K3Li2I5 (Imm2)

K3Li2I5 was derived from Cs3Li2Br5 (Imm2) by replacing Br by I, then replacing Cs by K.

How was it computed?
Our DFT code relaxed the cell in r2SCAN, with our DFT code's soft PAW datasets, plane waves to 500 eV, Gaussian smearing of 0.02 eV. That geometry also served for the hybrid HSE06 (VASP). A copy was also relaxed with PBEsol (our DFT code).

Computing times, on virtual CPUs of a shared AMD EPYC server
Method | k-points | One run
r2SCAN (our DFT code) | 5×5×5 | 2.1 min on 1 CPU
PBEsol (our DFT code) | 5×5×5 | 74 s on 1 CPU
HSE06 (VASP) | 3×3×3 | not given
One run is the wall time to compute the 10-atom cell from scratch, at fixed geometry with those k-points, plus any analysis of its bands, orbitals and charges, which differs between methods.

The cell's proportions changed by 42% as it relaxed. Spin-orbit coupling is left out of the properties listed below, though the crystal holds I. The formation energy's elemental references include the I2 molecule.

Where are the atoms?
{"space_group": "Imm2 (No. 44)", "abc_angstrom": [4.506, 23.045, 7.692], "angles": [90, 90, 90], "sites": [["Li", "4d", 0, 0.2849, 0.4613], ["I", "2b", 0, 0.5, 0.0666], ["I", "4d", 0, 0.2769, 0.0926], ["I", "4d", 0, 0.3953, 0.5767], ["K", "2a", 0, 0, 0.9195], ["K", "4d", 0, 0.1113, 0.4259]]}

What does the calculation predict?
Property | Method and value
Band gap (eV) | r2SCAN gives 4.39, HSE06 gives 4.75, PBEsol gives 3.73
Formation energy (eV/atom) | r2SCAN gives −1.667, PBEsol gives −1.499
Volume per atom (Å³) | r2SCAN gives 39.94, PBEsol gives 38.35
Mean static permittivity | r2SCAN gives 5.4, PBEsol gives 5.7

In r2SCAN the gap is nearly direct; the valence edge is mainly I p; the conduction edge is mainly K s and I s. Local-orbital PBEsol+D3(BJ) in the program SIESTA has no result, as its relaxation didn't settle in 14 steps.

What is known of its stability?
At 0 K, r2SCAN finds no imaginary vibration at the zone centre.